Relaxed structures: Sc4In2AlN7

In Sc4In2AlN7, one Sc atom in 8 (site 2 of 2) was replaced by Ti or Pb. All runs used one cell of 28 atoms, in which the atoms and the lattice relaxed.

Sc4In2AlN7 (C2/m), relaxed in r2SCAN:
{"group": "C2/m", "cell": {"a": 13.871, "b": 3.169, "c": 7.767, "beta": 111.74}, "sites": [["Al", "2a", 0, 0, 0], ["In", "4i", 0.141, 0, 0.4252], ["N", "2c", 0, 0, 0.5], ["N", "4i", 0.0623, 0.5, 0.1889], ["N", "4i", 0.1401, 0, 0.9299], ["N", "4i", 0.2163, 0.5, 0.6516], ["Sc", "4i", 0.0712, 0.5, 0.7204], ["Sc", "4i", 0.2108, 0.5, 0.1396]]}

Sc4In2AlN7 (C2/m), relaxed in PBEsol:
{"group": "C2/m", "cell": {"a": 13.819, "b": 3.156, "c": 7.729, "beta": 111.74}, "sites": [["Al", "2a", 0, 0, 0], ["In", "4i", 0.141, 0, 0.4247], ["N", "2c", 0, 0, 0.5], ["N", "4i", 0.0621, 0.5, 0.1882], ["N", "4i", 0.1408, 0, 0.9293], ["N", "4i", 0.2163, 0.5, 0.6528], ["Sc", "4i", 0.0713, 0.5, 0.72], ["Sc", "4i", 0.2113, 0.5, 0.1395]]}

Ti substituting for Sc (site 2 of 2) in Sc4In2AlN7 (C2/m), 1 in 8, relaxed in r2SCAN:
28
Lattice="-0.0009 -6.2878 0.002 6.926 -1.571 0.0083 -2.9076 3.1412 7.1983" pbc="T T T"
Al 6.763 -4.702 0.031
N 4.771 -4.678 0.473
N 4.765 -1.612 0.468
Sc 2.514 -4.717 0.995
Sc 2.513 -1.567 0.998
N 0.304 -4.701 1.342
N 0.313 -1.596 1.342
Sc 5.108 -6.298 2.021
Sc 5.104 -3.135 2.028
N 2.91 -3.151 2.537
N 2.928 -0.002 2.507
In 0.72 -3.145 3.051
In 0.722 -0.002 3.063
N -1.438 -3.15 3.612
N -1.452 0.003 3.601
In 3.304 -4.724 4.16
In 3.298 -1.567 4.163
N 1.121 -4.758 4.721
N 1.116 -1.533 4.713
Sc -1.081 -1.572 5.169
Sc -1.088 1.566 5.168
N 3.712 -3.123 5.866
N 3.676 -0.012 5.867
Sc 1.489 -3.155 6.189
Ti 1.425 0.015 6.286
N -0.771 -3.148 6.702
N -0.541 -0.001 6.66
Al -2.889 -3.153 7.182

Ti substituting for Sc (site 2 of 2) in Sc4In2AlN7 (C2/m), 1 in 8, relaxed in PBEsol:
28
Lattice="-0.0014 -6.2615 0.0018 6.8909 -1.5639 0.0111 -2.8897 3.1281 7.1671" pbc="T T T"
Al 6.758 -4.683 0.027
N 4.734 -4.654 0.473
N 4.731 -1.61 0.468
Sc 2.506 -4.698 0.99
Sc 2.505 -1.559 0.993
N 0.301 -4.683 1.332
N 0.311 -1.587 1.333
Sc 5.082 -6.269 2.015
Sc 5.08 -3.123 2.024
N 2.898 -3.138 2.523
N 2.919 -0.001 2.489
In 0.719 -3.132 3.038
In 0.72 -0.001 3.045
N -1.427 -3.136 3.592
N -1.443 0.003 3.583
In 3.289 -4.704 4.147
In 3.283 -1.56 4.149
N 1.113 -4.744 4.716
N 1.111 -1.519 4.71
Sc -1.072 -1.565 5.144
Sc -1.079 1.56 5.143
N 3.697 -3.112 5.846
N 3.658 -0.008 5.845
Sc 1.48 -3.141 6.165
Ti 1.415 0.011 6.265
N -0.557 -0.001 6.634
N -0.756 -3.135 6.669
Al -2.87 -3.14 7.15

Pb substituting for Sc (site 2 of 2) in Sc4In2AlN7 (C2/m), 1 in 8, relaxed in r2SCAN:
28
Lattice="0.002 -6.4047 -0.0012 7.0116 -1.6034 0.0222 -2.9295 3.2047 7.2699" pbc="T T T"
Al 6.988 -7.985 0.049
Al 0.005 -3.228 0
N 4.958 -4.887 0.589
N 4.92 -1.52 0.595
Sc 2.511 -4.814 1.035
Sc 2.51 -1.589 1.032
N 0.347 -4.834 1.404
N 0.324 -1.565 1.397
Sc 5.195 -6.405 2.087
Sc 5.204 -3.206 2.073
N 3.002 -3.2 2.474
N 2.958 -0.005 2.547
In 0.721 -3.2 3.034
In 0.729 -0.003 3.099
N 5.53 -4.794 3.675
N -1.46 -0.007 3.675
In 3.343 -4.791 4.161
In 3.355 -1.617 4.158
N 1.117 -4.721 4.638
N 1.136 -1.688 4.64
Sc -1.145 -1.61 5.244
Sc -1.133 1.616 5.236
N 3.756 -3.23 5.9
N 3.828 0.025 5.914
Sc 1.548 -3.202 6.268
Pb 1.506 -0.001 6.299
N -0.694 -3.192 6.766
N -0.952 -0.002 6.813

Pb substituting for Sc (site 2 of 2) in Sc4In2AlN7 (C2/m), 1 in 8, relaxed in PBEsol:
28
Lattice="0.0026 -6.3763 -0.001 6.9825 -1.5969 0.0232 -2.9166 3.1904 7.2402" pbc="T T T"
Al -0.003 -6.354 0.022
Al 0.006 -3.212 0.003
N 4.915 -4.868 0.599
N 4.875 -1.512 0.604
Sc 2.514 -4.793 1.031
Sc 2.514 -1.583 1.027
N 0.343 -4.811 1.392
N 0.317 -1.561 1.38
Sc 5.172 -6.378 2.083
Sc 5.179 -3.191 2.071
N 2.992 -3.186 2.455
N 2.946 -0.005 2.529
In 0.719 -3.185 3.01
In 0.726 -0.004 3.082
N 5.507 -4.773 3.665
N -1.453 -0.007 3.66
In 3.328 -4.769 4.146
In 3.341 -1.61 4.146
N 1.108 -4.696 4.625
N 1.127 -1.684 4.626
Sc -1.137 -1.603 5.219
Sc -1.121 1.609 5.208
N 3.743 -3.214 5.887
N 3.821 0.02 5.899
Sc 1.536 -3.189 6.248
Pb 1.497 -0.001 6.277
N -0.689 -3.178 6.736
N -0.93 -0.002 6.781
